Relaxed structures: In3Se2S

In In3Se2S, one S atom in 6 was replaced by P or I. All runs used one cell of 36 atoms, in which the atoms and the lattice relaxed.

P substituting for S in In3Se2S (C2/m), 1 in 6, relaxed in r2SCAN+D3(BJ) (doubtful: the cells may differ in a second way, such as a distortion that only some of them made, so their differences needn't come from the stated change):
36
Lattice="-6.0522 -6.0761 0.0829 -6.0522 6.0761 0.0829 5.4302 0 -12.4426" pbc="T T T"
Se 0.961 -4.055 -11.707
Se 0.954 0 -11.695
Se 0.961 4.055 -11.707
In 3.6 0 -11.4
In -2.439 -2.038 -11.287
In -2.439 2.038 -11.287
In -6.761 0 -9.059
In -0.769 -1.957 -9.038
In -0.769 1.957 -9.038
Se -4.139 -4.056 -8.803
Se -4.125 0 -8.787
Se -4.139 4.056 -8.803
S -0.913 -4.067 -7.515
S -0.913 4.067 -7.515
P -0.981 0 -7.368
In -4.427 -2.046 -7.059
In 1.57 0 -7.099
In -4.427 2.046 -7.059
In -2.215 -1.949 -5.299
In -2.215 1.949 -5.299
In -8.32 0 -5.186
S -5.774 0 -4.761
S -5.741 -4.031 -4.741
S -5.741 4.031 -4.741
Se -2.551 -4.021 -3.538
Se -2.542 0 -3.476
Se -2.551 4.021 -3.538
In 0.103 0 -3.225
In -5.98 -2.013 -3.135
In -5.98 2.013 -3.135
In -4.201 -2.026 -0.987
In -4.201 2.026 -0.987
In -10.231 0 -0.909
Se -7.603 -4.053 -0.601
Se -7.592 0 -0.599
Se -7.603 4.053 -0.601

P substituting for S in In3Se2S (C2/m), 1 in 6, relaxed in rVV10 (doubtful: the cells may differ in a second way, such as a distortion that only some of them made, so their differences needn't come from the stated change):
36
Lattice="-6.1444 -6.217 0.0463 -6.1444 6.217 0.0463 5.4362 0 -12.5586" pbc="T T T"
Se 0.872 -4.15 -11.829
Se 0.869 0 -11.818
Se 0.872 4.15 -11.829
In 3.57 0 -11.498
In -2.556 -2.088 -11.432
In -2.556 2.088 -11.432
In -0.806 -1.999 -9.172
In -6.883 0 -9.231
In -0.806 1.999 -9.172
Se -4.212 -4.14 -8.955
Se -4.212 4.14 -8.955
Se -4.189 0 -8.917
S -0.99 -4.164 -7.626
S -0.99 4.164 -7.626
P -1.054 0 -7.478
In -4.551 -2.098 -7.161
In 1.546 0 -7.19
In -4.551 2.098 -7.161
In -2.289 -2.009 -5.358
In -2.289 2.009 -5.358
In -8.473 0 -5.318
S -5.877 0 -4.851
S -5.851 -4.123 -4.833
S -5.851 4.123 -4.833
Se -2.653 -4.124 -3.574
Se -2.653 4.124 -3.574
Se -2.641 0 -3.513
In -6.116 -2.059 -3.194
In 0.065 0 -3.241
In -6.116 2.059 -3.194
In -4.26 -2.075 -1.037
In -10.381 0 -0.986
In -4.26 2.075 -1.037
Se -7.696 -4.149 -0.669
Se -7.685 0 -0.666
Se -7.696 4.149 -0.669

I substituting for S in In3Se2S (C2/m), 1 in 6, relaxed in r2SCAN+D3(BJ):
36
Lattice="-5.9877 -6.1692 -0.144 -5.9877 6.1692 -0.144 4.9648 0 -12.389" pbc="T T T"
Se 0.601 -4.146 -11.954
Se 0.601 4.146 -11.954
Se 0.599 0 -11.933
In -0.44 -2.086 -10.551
In -6.463 0 -10.646
In -0.44 2.086 -10.551
In -3.255 -2.058 -10.458
In -3.255 2.058 -10.458
In 2.708 0 -10.27
Se -4.314 -4.078 -9.028
Se -4.346 0 -9.015
Se -4.314 4.078 -9.028
I -1.158 0 -7.763
S -1.138 -4.114 -7.627
S -1.138 4.114 -7.627
In -7.99 0 -6.499
In -4.967 -2.038 -6.386
In -4.967 2.038 -6.386
In -2.182 -2.376 -5.996
In -2.182 2.376 -5.996
In 1.173 0 -5.918
S -5.901 -4.096 -4.966
S -5.887 0 -5.028
S -5.901 4.096 -4.966
Se -2.709 -4.118 -3.709
Se -2.739 0 -3.742
Se -2.709 4.118 -3.709
In -6.527 -2.079 -2.284
In -9.745 0 -2.285
In -6.527 2.079 -2.284
In -3.733 -2.039 -2.25
In -0.583 0 -2.171
In -3.733 2.039 -2.25
Se -7.563 -4.113 -0.829
Se -7.503 0 -0.839
Se -7.563 4.113 -0.829

I substituting for S in In3Se2S (C2/m), 1 in 6, relaxed in rVV10:
36
Lattice="-6.1198 -6.3176 -0.159 -6.1198 6.3176 -0.159 5.0438 0 -12.4126" pbc="T T T"
Se 0.546 -4.25 -12.008
Se 0.546 0 -11.984
Se 0.546 4.25 -12.008
In -3.352 -2.116 -10.557
In -6.634 0 -10.615
In -3.352 2.116 -10.557
In -0.476 -2.143 -10.525
In -0.476 2.143 -10.525
In 2.739 0 -10.34
Se -4.4 -4.173 -9.036
Se -4.422 0 -9.028
Se -4.4 4.173 -9.036
I -1.213 0 -7.822
S -1.2 -4.22 -7.685
S -1.2 4.22 -7.685
In -5.082 -2.09 -6.478
In -8.155 0 -6.508
In -5.082 2.09 -6.478
In -2.235 -2.424 -5.998
In 1.201 0 -5.969
In -2.235 2.424 -5.998
S -5.995 0 -5.051
S -6.024 -4.192 -4.988
S -6.024 4.192 -4.988
Se -2.849 0 -3.779
Se -2.815 -4.223 -3.732
Se -2.815 4.223 -3.732
In -6.682 -2.129 -2.352
In -6.682 2.129 -2.352
In -3.828 -2.088 -2.202
In -9.984 0 -2.231
In -0.612 0 -2.235
In -3.828 2.088 -2.202
Se -7.703 -4.216 -0.819
Se -7.644 0 -0.827
Se -7.703 4.216 -0.819
